Relaxed structures: Ti2Pt2S3Se5

A uniaxial stress strained Ti2Pt2S3Se5 along [001]. Positive strain is tensile. Indices refer to the conventional cell of the ordered crystal (Pm). On the hexagonal axes of the simpler crystal in which S and Se aren't told apart, [001] is of the type <0001>. The atoms and the rest of the lattice relaxed, so that the only stress is the imposed one.

Ti2Pt2S3Se5 (Pm), relaxed in rVV10 (our DFT code):
{"group": "Pm", "cell": {"a": 6.302, "b": 3.64, "c": 11.228, "beta": 90.03}, "sites": [["Pt", "1a", 0.9998, 0, 0.4906], ["Pt", "1b", 0.5, 0.5, 0.4917], ["S", "1a", 0.3345, 0, 0.3797], ["S", "1a", 0.6661, 0, 0.1256], ["S", "1b", 0.8319, 0.5, 0.3788], ["Se", "1a", 0.3318, 0, 0.8716], ["Se", "1a", 0.6675, 0, 0.6157], ["Se", "1b", 0.1658, 0.5, 0.6152], ["Se", "1b", 0.1681, 0.5, 0.1425], ["Se", "1b", 0.8355, 0.5, 0.8697], ["Ti", "1a", 0.9941, 0, 0.009], ["Ti", "1b", 0.505, 0.5, 0.0098]]}

Ti2Pt2S3Se5 (Pm), relaxed in optB88-vdW (CP2K):
{"group": "Pm", "cell": {"a": 6.261, "b": 3.615, "c": 11.436, "beta": 90.03}, "sites": [["Pt", "1a", 0.9997, 0, 0.4882], ["Pt", "1b", 0.5, 0.5, 0.4893], ["S", "1a", 0.3344, 0, 0.3794], ["S", "1a", 0.6662, 0, 0.126], ["S", "1b", 0.8318, 0.5, 0.3785], ["Se", "1a", 0.3318, 0, 0.8763], ["Se", "1a", 0.6675, 0, 0.6119], ["Se", "1b", 0.1657, 0.5, 0.6115], ["Se", "1b", 0.1677, 0.5, 0.142], ["Se", "1b", 0.8349, 0.5, 0.8743], ["Ti", "1a", 0.9946, 0, 0.0111], ["Ti", "1b", 0.5056, 0.5, 0.0115]]}

Ti2Pt2S3Se5 (Pm), +0.75% uniaxial strain along [001], relaxed in rVV10 (our DFT code):
{"group": "Pm", "cell": {"a": 6.296, "b": 3.636, "c": 11.313, "beta": 90.02}, "sites": [["Pt", "1a", 0.9997, 0, 0.4905], ["Pt", "1b", 0.4999, 0.5, 0.4916], ["S", "1a", 0.3345, 0, 0.3801], ["S", "1a", 0.666, 0, 0.125], ["S", "1b", 0.8319, 0.5, 0.3792], ["Se", "1a", 0.3316, 0, 0.8725], ["Se", "1a", 0.6674, 0, 0.6149], ["Se", "1b", 0.1657, 0.5, 0.6145], ["Se", "1b", 0.168, 0.5, 0.142], ["Se", "1b", 0.8354, 0.5, 0.8706], ["Ti", "1a", 0.9946, 0, 0.0091], ["Ti", "1b", 0.5053, 0.5, 0.01]]}

Ti2Pt2S3Se5 (Pm), +0.75% uniaxial strain along [001], relaxed in r2SCAN+D3(BJ) (our DFT code):
{"group": "Pm", "cell": {"a": 6.182, "b": 3.571, "c": 11.395, "beta": 90.03}, "sites": [["Pt", "1a", 0.9997, 0, 0.4899], ["Pt", "1b", 0.4999, 0.5, 0.491], ["S", "1a", 0.3344, 0, 0.3824], ["S", "1a", 0.6662, 0, 0.1242], ["S", "1b", 0.8318, 0.5, 0.3816], ["Se", "1a", 0.3319, 0, 0.8759], ["Se", "1a", 0.6675, 0, 0.6107], ["Se", "1b", 0.1656, 0.5, 0.6102], ["Se", "1b", 0.1678, 0.5, 0.1399], ["Se", "1b", 0.835, 0.5, 0.8743], ["Ti", "1a", 0.9958, 0, 0.0095], ["Ti", "1b", 0.5044, 0.5, 0.0103]]}

Ti2Pt2S3Se5 (Pm), +0.75% uniaxial strain along [001], relaxed in HSE06+D3(BJ) (our DFT code):
{"group": "Pm", "cell": {"a": 6.11, "b": 3.531, "c": 10.869, "beta": 90.05}, "sites": [["Pt", "1a", 0.9997, 0, 0.4906], ["Pt", "1b", 0.5, 0.5, 0.4922], ["S", "1a", 0.3349, 0, 0.379], ["S", "1a", 0.6663, 0, 0.1288], ["S", "1b", 0.8313, 0.5, 0.378], ["Se", "1a", 0.3321, 0, 0.8691], ["Se", "1a", 0.6678, 0, 0.6167], ["Se", "1b", 0.1654, 0.5, 0.6161], ["Se", "1b", 0.1676, 0.5, 0.1446], ["Se", "1b", 0.8346, 0.5, 0.8675], ["Ti", "1a", 0.9959, 0, 0.0082], ["Ti", "1b", 0.5043, 0.5, 0.0092]]}

Ti2Pt2S3Se5 (Pm), +0.75% uniaxial strain along [001], relaxed in optB88-vdW (CP2K):
{"group": "Pm", "cell": {"a": 6.255, "b": 3.612, "c": 11.522, "beta": 90.03}, "sites": [["Pt", "1a", 0.9997, 0, 0.488], ["Pt", "1b", 0.4999, 0.5, 0.4892], ["S", "1a", 0.3344, 0, 0.3799], ["S", "1a", 0.6662, 0, 0.1254], ["S", "1b", 0.8317, 0.5, 0.379], ["Se", "1a", 0.3318, 0, 0.8771], ["Se", "1a", 0.6675, 0, 0.6112], ["Se", "1b", 0.1656, 0.5, 0.6107], ["Se", "1b", 0.1678, 0.5, 0.1414], ["Se", "1b", 0.835, 0.5, 0.8752], ["Ti", "1a", 0.9948, 0, 0.0112], ["Ti", "1b", 0.5056, 0.5, 0.0117]]}

Ti2Pt2S3Se5 (Pm), +1.5% uniaxial strain along [001], relaxed in rVV10 (our DFT code):
{"group": "Pm", "cell": {"a": 6.29, "b": 3.632, "c": 11.397, "beta": 90.02}, "sites": [["Pt", "1a", 0.9997, 0, 0.4903], ["Pt", "1b", 0.4999, 0.5, 0.4914], ["S", "1a", 0.3344, 0, 0.3805], ["S", "1a", 0.6659, 0, 0.1244], ["S", "1b", 0.8319, 0.5, 0.3796], ["Se", "1a", 0.3315, 0, 0.8733], ["Se", "1a", 0.6674, 0, 0.6141], ["Se", "1b", 0.1657, 0.5, 0.6137], ["Se", "1b", 0.1679, 0.5, 0.1416], ["Se", "1b", 0.8353, 0.5, 0.8715], ["Ti", "1a", 0.995, 0, 0.0093], ["Ti", "1b", 0.5053, 0.5, 0.0103]]}

Ti2Pt2S3Se5 (Pm), +1.5% uniaxial strain along [001], relaxed in r2SCAN+D3(BJ) (our DFT code):
{"group": "Pm", "cell": {"a": 6.178, "b": 3.568, "c": 11.48, "beta": 90.04}, "sites": [["Pt", "1a", 0.9997, 0, 0.4898], ["Pt", "1b", 0.4998, 0.5, 0.4909], ["S", "1a", 0.3343, 0, 0.3829], ["S", "1a", 0.6663, 0, 0.1236], ["S", "1b", 0.8317, 0.5, 0.3821], ["Se", "1a", 0.3318, 0, 0.8768], ["Se", "1a", 0.6674, 0, 0.6099], ["Se", "1b", 0.1656, 0.5, 0.6094], ["Se", "1b", 0.1679, 0.5, 0.1393], ["Se", "1b", 0.835, 0.5, 0.8753], ["Ti", "1a", 0.996, 0, 0.0096], ["Ti", "1b", 0.5044, 0.5, 0.0104]]}

Ti2Pt2S3Se5 (Pm), +1.5% uniaxial strain along [001], relaxed in HSE06+D3(BJ) (our DFT code):
{"group": "Pm", "cell": {"a": 6.105, "b": 3.528, "c": 10.95, "beta": 90.02}, "sites": [["Pt", "1a", 0.9997, 0, 0.5094], ["Pt", "1b", 0.5, 0.5, 0.5079], ["S", "1a", 0.3351, 0, 0.6205], ["S", "1a", 0.666, 0, 0.8719], ["S", "1b", 0.8317, 0.5, 0.6215], ["Se", "1a", 0.3324, 0, 0.1301], ["Se", "1a", 0.6675, 0, 0.384], ["Se", "1b", 0.1652, 0.5, 0.3846], ["Se", "1b", 0.1673, 0.5, 0.856], ["Se", "1b", 0.835, 0.5, 0.1316], ["Ti", "1a", 0.9959, 0, 0.9917], ["Ti", "1b", 0.5042, 0.5, 0.9908]]}

Ti2Pt2S3Se5 (Pm), +1.5% uniaxial strain along [001], relaxed in optB88-vdW (CP2K):
{"group": "Pm", "cell": {"a": 6.25, "b": 3.609, "c": 11.608, "beta": 90.03}, "sites": [["Pt", "1a", 0.9995, 0, 0.4878], ["Pt", "1b", 0.4998, 0.5, 0.4889], ["S", "1a", 0.3342, 0, 0.3802], ["S", "1a", 0.6664, 0, 0.1249], ["S", "1b", 0.8316, 0.5, 0.3793], ["Se", "1a", 0.3319, 0, 0.8781], ["Se", "1a", 0.6674, 0, 0.6103], ["Se", "1b", 0.1655, 0.5, 0.6098], ["Se", "1b", 0.1679, 0.5, 0.1409], ["Se", "1b", 0.8351, 0.5, 0.8762], ["Ti", "1a", 0.995, 0, 0.0115], ["Ti", "1b", 0.5056, 0.5, 0.012]]}

Ti2Pt2S3Se5 (Pm), +2.25% uniaxial strain along [001], relaxed in rVV10 (our DFT code):
{"group": "Pm", "cell": {"a": 6.283, "b": 3.628, "c": 11.481, "beta": 90.02}, "sites": [["Pt", "1a", 0.9997, 0, 0.4901], ["Pt", "1b", 0.4999, 0.5, 0.4912], ["S", "1a", 0.3344, 0, 0.3808], ["S", "1a", 0.6658, 0, 0.124], ["S", "1b", 0.8318, 0.5, 0.38], ["Se", "1a", 0.3313, 0, 0.8742], ["Se", "1a", 0.6674, 0, 0.6134], ["Se", "1b", 0.1656, 0.5, 0.6129], ["Se", "1b", 0.1679, 0.5, 0.1411], ["Se", "1b", 0.8352, 0.5, 0.8724], ["Ti", "1a", 0.9954, 0, 0.0095], ["Ti", "1b", 0.5055, 0.5, 0.0105]]}

Ti2Pt2S3Se5 (Pm), +2.25% uniaxial strain along [001], relaxed in r2SCAN+D3(BJ) (our DFT code):
{"group": "Pm", "cell": {"a": 6.174, "b": 3.565, "c": 11.565, "beta": 90.0}, "sites": [["Pt", "1a", 0.9997, 0, 0.5103], ["Pt", "1b", 0.4999, 0.5, 0.5093], ["S", "1a", 0.3344, 0, 0.6167], ["S", "1a", 0.666, 0, 0.877], ["S", "1b", 0.832, 0.5, 0.6174], ["Se", "1a", 0.3319, 0, 0.1223], ["Se", "1a", 0.6673, 0, 0.3909], ["Se", "1b", 0.1656, 0.5, 0.3913], ["Se", "1b", 0.1677, 0.5, 0.8613], ["Se", "1b", 0.8351, 0.5, 0.1238], ["Ti", "1a", 0.9961, 0, 0.9902], ["Ti", "1b", 0.5044, 0.5, 0.9895]]}

Ti2Pt2S3Se5 (Pm), +2.25% uniaxial strain along [001], relaxed in HSE06+D3(BJ) (our DFT code):
{"group": "Pm", "cell": {"a": 6.101, "b": 3.525, "c": 11.03, "beta": 90.04}, "sites": [["Pt", "1a", 0.9997, 0, 0.4904], ["Pt", "1b", 0.5, 0.5, 0.4919], ["S", "1a", 0.3348, 0, 0.3799], ["S", "1a", 0.6662, 0, 0.1276], ["S", "1b", 0.8315, 0.5, 0.379], ["Se", "1a", 0.3321, 0, 0.8709], ["Se", "1a", 0.6677, 0, 0.6152], ["Se", "1b", 0.1655, 0.5, 0.6146], ["Se", "1b", 0.1676, 0.5, 0.1433], ["Se", "1b", 0.8347, 0.5, 0.8693], ["Ti", "1a", 0.9959, 0, 0.0085], ["Ti", "1b", 0.5042, 0.5, 0.0093]]}

Ti2Pt2S3Se5 (Pm), +2.25% uniaxial strain along [001], relaxed in optB88-vdW (CP2K):
{"group": "Pm", "cell": {"a": 6.245, "b": 3.606, "c": 11.694, "beta": 90.0}, "sites": [["Pt", "1a", 0.9995, 0, 0.4876], ["Pt", "1b", 0.4998, 0.5, 0.4887], ["S", "1a", 0.3343, 0, 0.3806], ["S", "1a", 0.6663, 0, 0.1244], ["S", "1b", 0.8318, 0.5, 0.3797], ["Se", "1a", 0.3321, 0, 0.8791], ["Se", "1a", 0.6672, 0, 0.6094], ["Se", "1b", 0.1654, 0.5, 0.609], ["Se", "1b", 0.1678, 0.5, 0.1404], ["Se", "1b", 0.8352, 0.5, 0.8772], ["Ti", "1a", 0.9951, 0, 0.0117], ["Ti", "1b", 0.5055, 0.5, 0.0122]]}

Ti2Pt2S3Se5 (Pm), +2.25% uniaxial strain along [001], other dimensions held, relaxed in rVV10 (our DFT code):
{"group": "Pm", "cell": {"a": 6.302, "b": 3.64, "c": 11.481, "beta": 90.03}, "sites": [["Pt", "1a", 0.9998, 0, 0.4903], ["Pt", "1b", 0.4999, 0.5, 0.4914], ["S", "1a", 0.3344, 0, 0.3815], ["S", "1a", 0.6659, 0, 0.1233], ["S", "1b", 0.8319, 0.5, 0.3806], ["Se", "1a", 0.3314, 0, 0.8744], ["Se", "1a", 0.6675, 0, 0.613], ["Se", "1b", 0.1657, 0.5, 0.6126], ["Se", "1b", 0.1679, 0.5, 0.1406], ["Se", "1b", 0.8352, 0.5, 0.8726], ["Ti", "1a", 0.9952, 0, 0.0092], ["Ti", "1b", 0.5052, 0.5, 0.0105]]}

Ti2Pt2S3Se5 (Pm), +2.25% uniaxial strain along [001], other dimensions held, relaxed in r2SCAN+D3(BJ) (our DFT code):
{"group": "Pm", "cell": {"a": 6.187, "b": 3.574, "c": 11.565, "beta": 90.03}, "sites": [["Pt", "1a", 0.9998, 0, 0.4897], ["Pt", "1b", 0.4999, 0.5, 0.4908], ["S", "1a", 0.3343, 0, 0.3837], ["S", "1a", 0.6661, 0, 0.1227], ["S", "1b", 0.832, 0.5, 0.383], ["Se", "1a", 0.3317, 0, 0.8779], ["Se", "1a", 0.6674, 0, 0.6088], ["Se", "1b", 0.1657, 0.5, 0.6084], ["Se", "1b", 0.1677, 0.5, 0.1383], ["Se", "1b", 0.8349, 0.5, 0.8764], ["Ti", "1a", 0.9959, 0, 0.0098], ["Ti", "1b", 0.5046, 0.5, 0.0105]]}

Ti2Pt2S3Se5 (Pm), +2.25% uniaxial strain along [001], other dimensions held, relaxed in HSE06+D3(BJ) (our DFT code):
{"group": "Pm", "cell": {"a": 6.116, "b": 3.534, "c": 11.03, "beta": 90.04}, "sites": [["Pt", "1a", 0.9997, 0, 0.4906], ["Pt", "1b", 0.5, 0.5, 0.4919], ["S", "1a", 0.3347, 0, 0.3803], ["S", "1a", 0.6662, 0, 0.1273], ["S", "1b", 0.8315, 0.5, 0.3794], ["Se", "1a", 0.3321, 0, 0.8711], ["Se", "1a", 0.6677, 0, 0.6149], ["Se", "1b", 0.1655, 0.5, 0.6143], ["Se", "1b", 0.1676, 0.5, 0.143], ["Se", "1b", 0.8347, 0.5, 0.8695], ["Ti", "1a", 0.9959, 0, 0.0085], ["Ti", "1b", 0.5043, 0.5, 0.0092]]}

Ti2Pt2S3Se5 (Pm), +2.25% uniaxial strain along [001], other dimensions held, relaxed in optB88-vdW (CP2K):
{"group": "Pm", "cell": {"a": 6.26, "b": 3.615, "c": 11.694, "beta": 90.02}, "sites": [["Pt", "1a", 0.9998, 0, 0.4877], ["Pt", "1b", 0.5, 0.5, 0.4887], ["S", "1a", 0.3344, 0, 0.381], ["S", "1a", 0.666, 0, 0.1241], ["S", "1b", 0.832, 0.5, 0.3801], ["Se", "1a", 0.3317, 0, 0.8793], ["Se", "1a", 0.6675, 0, 0.609], ["Se", "1b", 0.1658, 0.5, 0.6086], ["Se", "1b", 0.1676, 0.5, 0.1401], ["Se", "1b", 0.8349, 0.5, 0.8774], ["Ti", "1a", 0.9949, 0, 0.0118], ["Ti", "1b", 0.5056, 0.5, 0.0122]]}
